Orthorhombic Mg9Eu4Sm7Ni4 from first principles

The starting structure is that of Sm11Ni4In9 (Cmmm), with the Sm on one of its sites replaced by Eu, and In replaced by Mg.

VASP relaxed the atoms and the lattice in PBE+U, with PBE PAW potentials (Mg, Ni_pv, Sm_3, Eu), a 520 eV cutoff, Gaussian smearing of 0.1 eV, U = 6 eV on Eu f and 2×2×7 k-points along the computed cell's own vectors. The spins are collinear and spin–orbit coupling is left out, so no moment has an orbital part. An atom's moment is the part within a sphere round it, so the atoms' moments needn't add up to the cell's. In a test, a search of spin orders like the one below ended with antiparallel spins for three in four known antiferromagnets, and with parallel ones for seven in eight ferromagnets.

Computing times, on virtual CPUs of a shared Intel Xeon server
Method | k-points | Work | Runs | Total CPU time
PBE+U (VASP) | 2×2×7 | 1 cell of 24 atoms, relaxed | 5 | 30 h
A total includes any relaxation, mostly from another method's geometry, and further runs for band edges, spin states, other properties or references, whose cells and meshes can differ.

The 4f electrons of Sm are frozen in the core, as in Sm³⁺, so no computed moment includes theirs. By Hund's rules the free ion has 0.71 μB, from spin and orbit together, and a crystal's field can lower that. The PBE+U formation energy is against the pure elements, each relaxed by the same method, and has no fitted corrections. In a test on known compounds, such values lay typically 0.05 eV per atom from measured enthalpies, and over 0.18 in one case of ten. It doesn't show whether the crystal is stable against other compounds.

The crystal is orthorhombic, Cmmm (No. 65), with a = 14.958 Å, b = 22.696 Å, c = 3.750 Å. These and the sites are of the conventional cell, and the computed one has 24 atoms.

Element | Site | Position | Spin moment in PBE+U, without the 4f electrons of Sm (μB)
Mg | 8q | 0.0995, 0.2607, 1/2 | 0.00
Mg | 8q | 0.1474, 0.0685, 1/2 | 0.00
Mg | 2c | 0, 1/2, 1/2 | 0.00
Ni | 8q | 0.3611, 0.0921, 1/2 | −0.04
Sm | 4i | 0, 0.1548, 0 | −0.10
Sm | 4i | 0, 0.3767, 0 | 0.01
Sm | 4g | 0.3144, 0, 0 | 0.00
Sm | 2a | 0, 0, 0 | −0.16
Eu | 8p | 0.2503, 0.1669, 0 | 6.77

Net spin moment of the 24-atom cell, without the 4f electrons of Sm: PBE+U gives 28.33 μB
Formation energy: PBE+U gives −0.137 eV/atom
Volume: PBE+U gives 26.52 Å³ per atom

In PBE+U the state given has parallel spins, and no gap or one of under 0.1 eV. Its spins started with sizes of 1.5 μB on Ni and 7 μB on Eu. The crystal was first relaxed from a start with the spin of Eu opposed to those of the 3d metals, and two other patterns of signs were then tried at that geometry. The first state is the one given. The nearest other had antiparallel spins that cancel, and lay 5 meV per atom of Eu above it. So small a difference leaves the true order open. The relaxation kept the symmetry of the atoms and their starting spins. Any distortions of under 0.02 Å were then averaged out.